Computed properties of Ga6P3As2Sb (Cm)

The starting structure is that of Ga2PAs (R3m), with 1/3 of the As replaced by Sb in one ordered arrangement.

The geometry is from PBEsol (VASP, 450 eV cutoff) under symmetry constraints. Single-point runs followed with the hybrid PBE0@PBE (GPAW) and r2SCAN (GPAW). Values from the machine-learned potential MACE-MPA-0+D3(BJ) follow a separate relaxation.

Computing times, on virtual CPUs of a shared server
Method | k-points | One run
PBEsol (VASP) | 7×7×3 | not given
r2SCAN (GPAW) | 7×7×3 | 23 min on 6 CPUs
PBE0@PBE (GPAW) | 4×4×2 | 6.5 min on 2 CPUs
MACE-MPA-0+D3(BJ) | n/a | under 1 s on 1 CPU
One run is the wall time to compute the 12-atom cell from scratch, at fixed geometry with those k-points, plus any analysis of its bands, orbitals and charges, which differs between methods.

The formation energy's elemental references include orthorhombic P.

The crystal is monoclinic, Cm (No. 8), with a = 13.198 Å, b = 3.977 Å, c = 11.243 Å, β = 115.3°. Its sites are P 2a (0.4993, 0, 0.1297), 2a (0.1675, 0, 0.4587), 2a (0.8339, 0, 0.7875); Ga 2a (0.9873, 0, 0.0033), 2a (0.3429, 0, 0.1778), 2a (0.6645, 0, 0.3360), 2a (0.0048, 0, 0.4985), 2a (0.3322, 0, 0.6658), 2a (0.6691, 0, 0.8182); As 2a (0.8345, 0, 0.2970), 2a (0.4983, 0, 0.6189); Sb 2a (0.1655, 0, 0.9586).

Property | Method and value
Band gap (eV) | PBEsol gives 0.26, PBE0@PBE gives 1.69, r2SCAN gives 0.74
Formation energy (eV/atom) | PBEsol gives −0.290, MACE-MPA-0+D3(BJ) gives −0.300
Volume per atom (Å³) | PBEsol gives 22.24, MACE-MPA-0+D3(BJ) gives 22.36
Bulk modulus (GPa) | MACE-MPA-0+D3(BJ) gives 74
Harmonic-mean electron mass (m_e) | r2SCAN gives 0.119
Harmonic-mean hole mass (m_e) | r2SCAN gives 0.17

The PBEsol gap is so narrow that the bands may be crossed or inverted.

At 0 K, MACE-MPA-0+D3(BJ) finds no imaginary vibration in a supercell of 48 atoms.